Trigonal YTiAl2O6 from first principles

YTiAl2O6 was built from YLuSc2O6 (R3; itself made from Y2O3 by substitution) by replacing Sc by Al, then replacing Lu by Ti.

Method
Structure relaxed by r2SCAN in the program VASP. Also run on that structure: LAK (VASP). Relaxed separately: PBEsol (VASP) and the machine-learned potential MACE-MPA-0.

Computing times, on virtual CPUs of a shared AMD EPYC server
Method | k-points | One run
r2SCAN (VASP) | 6×6×6 | not given
r2SCAN (GPAW) | 6×6×6 | 9.4 min on 8 CPUs
PBEsol (VASP) | 6×6×6 | not given
LAK (VASP) | 6×6×6 | not given
MACE-MPA-0 | n/a | under 1 s on 1 CPU
One run is the wall time to compute the 10-atom cell from scratch, at fixed geometry with those k-points, plus any analysis of its bands, orbitals and charges, which differs between methods.

The spins were started parallel, and another order may lie lower.

Structure
The crystal is trigonal (R3). Its primitive cell in fractional coordinates:
a, b, c = 5.352, 5.352, 5.352 Å; α, β, γ = 57.73°, 57.73°, 57.73°
O 0.5063 0.0478 0.6989
O 0.244 0.6007 0.9236
O 0.9236 0.244 0.6007
O 0.0478 0.6989 0.5063
O 0.6989 0.5063 0.0478
O 0.6007 0.9236 0.244
Al 0.855 0.855 0.855
Al 0.6496 0.6496 0.6496
Y 0.1281 0.1281 0.1281
Ti 0.346 0.346 0.346

Y has 6 O at 2.17 to 2.44 Å; Ti has 6 O at 1.97 to 2.12 Å; Al has 6 O at 1.89 to 1.98 Å.

Properties
Property | Method and value
Band gap (eV) | r2SCAN gives 0.80, PBEsol gives 0.12, LAK gives 0.96
Formation energy (eV/atom) | r2SCAN gives −3.344, PBEsol gives −3.114, MACE-MPA-0 gives −3.153
Spin moment per atom (μB) | r2SCAN gives 0.10, PBEsol gives 0.10, LAK gives 0.10
Volume per atom (Å³) | r2SCAN gives 10.27, PBEsol gives 10.21, MACE-MPA-0 gives 10.43
Bulk modulus (GPa) | MACE-MPA-0 gives 184
Harmonic-mean electron mass (m_e) | r2SCAN gives 3.977, LAK gives 4.086

In r2SCAN the valence edge is mainly Ti d; the conduction edge is mainly Ti d.

Stability
At 0 K, MACE-MPA-0 finds no imaginary vibration in a supercell of 80 atoms.